Relaxed structures: AgGaO2

In AgGaO2, every Ga atom was replaced by Mn, Co or Ni. Each began in the structure of AgGaO2, and the atoms and the lattice relaxed within its symmetry.

AgMnO2 (P63/mmc), spin-polarized, unstable to distortion according to a learned potential, relaxed in PBE:
{"group": "P6_3/mmc", "cell": {"a": 3.068, "c": 12.474}, "sites": [["Ag", "2c", "1/3", "2/3", 0.25], ["Mn", "2a", 0, 0, 0], ["O", "4f", "1/3", "2/3", 0.0793]]}

AgCoO2 (P63/mmc), relaxed in PBE:
{"group": "P6_3/mmc", "cell": {"a": 2.891, "c": 12.428}, "sites": [["Ag", "2c", "1/3", "2/3", 0.25], ["Co", "2a", 0, 0, 0], ["O", "4f", "1/3", "2/3", 0.0767]]}

AgNiO2 (P63/mmc), spin-polarized, relaxed in PBE:
{"group": "P6_3/mmc", "cell": {"a": 2.962, "c": 12.321}, "sites": [["Ag", "2c", "1/3", "2/3", 0.25], ["Ni", "2a", 0, 0, 0], ["O", "4f", "1/3", "2/3", 0.0786]]}
